Crystal record: Ca4Al3GaO10 (Cm)

Ca4Al3GaO10 was modelled from Ca2Ga2O5 (Ima2) by replacing 75% of the Ga by Al in an ordered pattern.

How was it computed?
The geometry is from r2SCAN (VASP, 520 eV cutoff) under symmetry constraints. Single-point runs followed with the hybrid HSE06 (VASP). Values from PBEsol (VASP) follow a separate relaxation.

Computing times, on virtual CPUs of a shared Intel Xeon server
Method | k-points | One run
r2SCAN (VASP) | 4×4×4 | 3.8 min on 4 CPUs
PBEsol (VASP) | 4×4×4 | 3 min on 2 CPUs
mBJ (VASP) | 4×4×4 | 5.9 min on 2 CPUs
N12-SX (VASP) | 2×2×2 | 4.1 min on 6 CPUs
HSE06 (VASP) | 2×2×2 | 5.7 min on 6 CPUs
One run is the wall time to compute the 18-atom cell from scratch, at fixed geometry with those k-points, plus any analysis of its bands, orbitals and charges, which differs between methods.

Where are the atoms?
The crystal is monoclinic (Cm). Its primitive cell in POSCAR format:
Ca4Al3GaO10
1.0
0 0.0022 5.238
0 5.4032 0.0023
-7.2929 2.7027 2.6201
O Ca Al Ga
10 4 3 1
Direct
0.6227 0.8669 0.5
0.1392 0.12 0.5
0.2434 0.7577 0.9806
0.224 0.2433 0.0194
0.7241 0.2383 0.0194
0.7434 0.7627 0.9806
0.6025 0.1932 0.7259
0.3247 0.806 0.2826
0.8284 0.4191 0.2741
0.1072 0.5885 0.7174
0.0961 0.1307 0.7871
0.8834 0.8718 0.2128
0.3832 0.4178 0.2129
0.5962 0.5845 0.7872
0.482 0.9996 0.0015
0.9834 0.5011 0.9985
0.2839 0.8212 0.5
0.7831 0.1777 0.5

What does the calculation predict?
Band gap (eV): r2SCAN gives 3.76, HSE06 gives 4.82, PBEsol gives 3.15
Formation energy (eV/atom): r2SCAN gives −3.181, PBEsol gives −2.986
Volume per atom (Å³): r2SCAN gives 11.47, PBEsol gives 11.40
Harmonic-mean electron mass (m_e): r2SCAN gives 0.470, PBEsol gives 0.437

In r2SCAN the gap is direct; the valence edge is mainly O p.

What is known of its stability?
At 0 K, the machine-learned potential MACE-MPA-0+D3(BJ) finds no imaginary vibration in a supercell of 72 atoms.